Computed properties of CaMgCu (I4mm)

The starting structure is a calculated one from the Alexandria database (agm003158460).

We optimised the atoms and lattice with plane-wave r2SCAN in our DFT code, keeping the symmetry. For comparison we relaxed it with the hybrid HSE06 (our DFT code).

Computing times, on virtual CPUs of a shared AMD EPYC server
Method | k-points | One run
r2SCAN (our DFT code) | 10×10×10 | 38 s on 1 CPU
TM (VASP) | 10×10×10 | not given
SCAN (VASP) | 10×10×10 | not given
HSE12s (our DFT code) | 8×8×8 | 79 s on 2 CPUs
HSE06 (our DFT code) | 8×8×8 | 59 s on 2 CPUs
One run is the wall time to compute the 3-atom cell from scratch, at fixed geometry with those k-points, plus any analysis of its bands, orbitals and charges, which differs between methods.

The plasma energy is the unscreened one, from the bands' slopes on the Fermi surface, which was sampled on a fine grid of its own, and not on the k-mesh. It is not the plasmon's energy, which is shifted by transitions between bands. Among metals that have been measured, Drude fits to optical data mostly come within 10% of such values for simple and noble metals. They are up to about 40% lower for transition metals and their compounds, and lower still for strongly correlated ones. The mean over directions is a root mean square. The resistivity is only the part that phonons cause in a perfect, ordered crystal, by the Boltzmann equation with harmonic phonons and no thermal expansion. In tests, half of 74 compounds measured 1.1 to 2 times r2SCAN's value, or 1.2 to 2.1 times PBEsol's, in part from their defects. A quarter measured more, carbides often several times as much, and a few about a third less than was computed. The mean over directions is the inverse of the mean conductivity, and is near a polycrystal's value. HSE06 tends to make a metal's bands too wide and its moments too large, so a GGA is often nearer to measurement.

The crystal is tetragonal (I4mm). Its primitive cell in fractional coordinates:
a, b, c = 3.414, 3.414, 6.215 Å; α, β, γ = 105.94°, 105.94°, 90°
Mg 0.7217 0.7217 0.4435
Ca 0.9998 0.9998 0.9995
Cu 0.3338 0.3338 0.6676

Formation energy (eV/atom): r2SCAN gives −0.018, HSE06 gives −0.041
Volume per atom (Å³): r2SCAN gives 22.25, HSE06 gives 23.13
Resistivity from phonons at 300 K (mean over directions), in μΩ cm: r2SCAN gives 15.3
Drude plasma energy (mean over directions), in eV: r2SCAN gives 5.34

It has no band gap in r2SCAN. It has none in HSE12s or HSE06 either. Local-orbital LDA in the program SIESTA disagrees on the volume per atom, giving 20.55 Å³. Local-orbital PBEsol in the program CP2K has no result, as it failed a test of convergence.

At 0 K, r2SCAN finds no imaginary vibration in a supercell of 192 atoms.